Crystal record: ZrHfSiGe (Pmmm)

ZrHfSiGe was modelled from ZrTiSiGe (Pmm2; itself made from TiSi by substitution) by replacing Ti by Hf.

How was it computed?
GPAW relaxed the cell in PBEsol, with GPAW's PBE PAW data sets, plane waves to 550 eV, Gaussian smearing of 0.1 eV. A copy was also relaxed with the machine-learned potential PET-OMat-S.

Computing times, on virtual CPUs of a shared server
Method | k-points | One run
PBEsol (GPAW) | 11×11×9 | 2.6 min on 2 CPUs
TPSS (VASP) | 11×11×9 | not given
PET-OMat-S | n/a | under 1 s on 1 CPU
One run is the wall time to compute the 4-atom cell from scratch, at fixed geometry with those k-points, plus any analysis of its bands, orbitals and charges, which differs between methods.

A machine-learned potential finds that this structure, once disturbed, distorts and gains at least 265 meV per atom. The density of states is a broadened average over interpolated bands, and can be 20% or more from the value at the Fermi level itself. The Fermi velocity is from interpolated bands, which at times puts it 10 to 20% too low.

What does the calculation predict?
Method | Formation energy (eV/atom) | Volume per atom (Å³) | Density of states at E_F (states/eV per atom) | Mean Fermi velocity (10⁵ m/s)
PBEsol | −0.595 | 17.90 | 0.43 | 4.2
PET-OMat-S | −0.517 | 18.61 | n/a | n/a

It has no band gap in PBEsol, and the states at the Fermi level are mainly Hf d and Zr d.

What is known of its stability?
At 0 K, PET-OMat-S finds almost no stiffness against one strain.

Where are the atoms?
The crystal is orthorhombic, Pmmm (No. 47), with a = 3.804 Å, b = 3.905 Å, c = 4.819 Å. Its sites are Si 1h (1/2, 1/2, 1/2); Hf 1e (0, 1/2, 0); Ge 1b (1/2, 0, 0); Zr 1c (0, 0, 1/2).